Crystal record: HfMoO5 (C2)

The starting structure is that of Nb2O5 (C2/c), with Nb replaced by equal parts of Hf and Mo in one ordered arrangement.

VASP relaxed the cell in PBEsol, with PBE PAW potentials (O, Mo_sv, Hf_pv), a 520 eV cutoff, Gaussian smearing of 0.02 eV. That geometry also served for the hybrid HSE06@PBE (GPAW) and r2SCAN (VASP). A copy was also relaxed with the machine-learned potential PET-MAD-S 1.6.

Computing times, on virtual CPUs of a shared server
Method | k-points | One run
PBEsol (VASP) | 6×6×5 | not given
r2SCAN (VASP) | 6×6×5 | not given
HSE06@PBE (GPAW) | 4×4×3 | 10 min on 8 CPUs
PET-MAD-S 1.6 | n/a | under 1 s on 1 CPU
One run is the wall time to compute the 14-atom cell from scratch, at fixed geometry with those k-points, plus any analysis of its bands, orbitals and charges, which differs between methods.

Band gap (eV): PBEsol gives 1.93, HSE06@PBE gives 3.67, r2SCAN gives 2.22
Formation energy (eV/atom): PBEsol gives −2.646
Volume per atom (Å³): PBEsol gives 12.15, PET-MAD-S 1.6 gives 12.32
Harmonic-mean electron mass (m_e): PBEsol gives 2.263

In PBEsol the gap is nearly direct; the valence edge is mainly O p; the conduction edge is mainly Mo d.

At 0 K, PET-MAD-S 1.6 finds it unstable, with imaginary vibration at the zone centre (down to 83i cm⁻¹).

data_HfMoO5
_symmetry_space_group_name_H-M 'C2'
_symmetry_Int_Tables_number 5
_cell_length_a 12.882
_cell_length_b 4.875
_cell_length_c 5.555
_cell_angle_alpha 90
_cell_angle_beta 102.82
_cell_angle_gamma 90
loop_
_atom_site_label
_atom_site_fract_x
_atom_site_fract_y
_atom_site_fract_z
O1 0.294 0.4307 0.6444
O2 0.2953 0.5582 0.106
O3 0 0.8994 0
O4 0 0.0988 0.5
O5 0.1128 0.4713 0.2236
O6 0.3905 0.0688 0.2547
Mo1 0.1369 0.747 0.0267
Hf1 0.1446 0.2249 0.5335

Hf has 6 O at 1.93 to 2.15 Å; Mo has 6 O at 1.75 to 2.19 Å.